Zr3PtNi2Ga3 (P-62c)

The starting structure is that of HfPtGa (P-62c), with the Pt on one of its sites replaced by Ni, and Hf replaced by Zr.

VASP relaxed the atoms and the lattice in PBE, with PBE PAW potentials (Ni_pv, Ga_d, Zr_sv, Pt), a 520 eV cutoff, Gaussian smearing of 0.1 eV and 5×5×4 k-points along the computed cell's own vectors. The spins are collinear and spin–orbit coupling is left out, so no moment has an orbital part. An atom's moment is the part within a sphere round it, so the atoms' moments needn't add up to the cell's.

Computing times, on virtual CPUs of a shared Intel Xeon server
Method | k-points | Work | Runs | Total CPU time
PBE (VASP) | 5×5×4 | 1 cell of 18 atoms, relaxed | 9 | 3.8 h
A total includes any relaxation, mostly from another method's geometry, and further runs for band edges, spin states, other properties or references, whose cells and meshes can differ.

The PBE formation energy is against the pure elements, each relaxed by the same method, and has no fitted corrections. In a test on known compounds, such values lay typically 0.05 eV per atom from measured enthalpies, and over 0.18 in one case of ten. It doesn't show whether the crystal is stable against other compounds.

Property | Method and value
Net spin moment of the 18-atom cell | PBE gives 0.00 μB
Formation energy | PBE gives −0.742 eV/atom
Volume | PBE gives 16.58 Å³ per atom

In PBE the state given has no atom with a moment of 0.1 μB or more, and no gap or one of under 0.1 eV. Its spins started with sizes of 1.5 μB on Ni. The crystal was first relaxed from a start with parallel spins, and two other patterns of signs were then tried at that geometry. Both ended with much the same moments as the first. An order that wasn't tried may lie lower. The relaxation kept the symmetry of the atoms and their starting spins. Any distortions of under 0.02 Å were then averaged out.

The crystal is hexagonal, P-62c (No. 190), with a = 6.976 Å, c = 7.082 Å. These and the sites are of the conventional cell, and the computed one has 18 atoms.

Element | Site | Position | Spin moment in PBE (μB)
Ni | 4f | 1/3, 2/3, 0.0066 | 0.00
Ga | 6g | 0, 0.2740, 0 | 0.00
Zr | 6h | 0.5972, 0.0031, 1/4 | 0.00
Pt | 2b | 0, 0, 1/4 | 0.00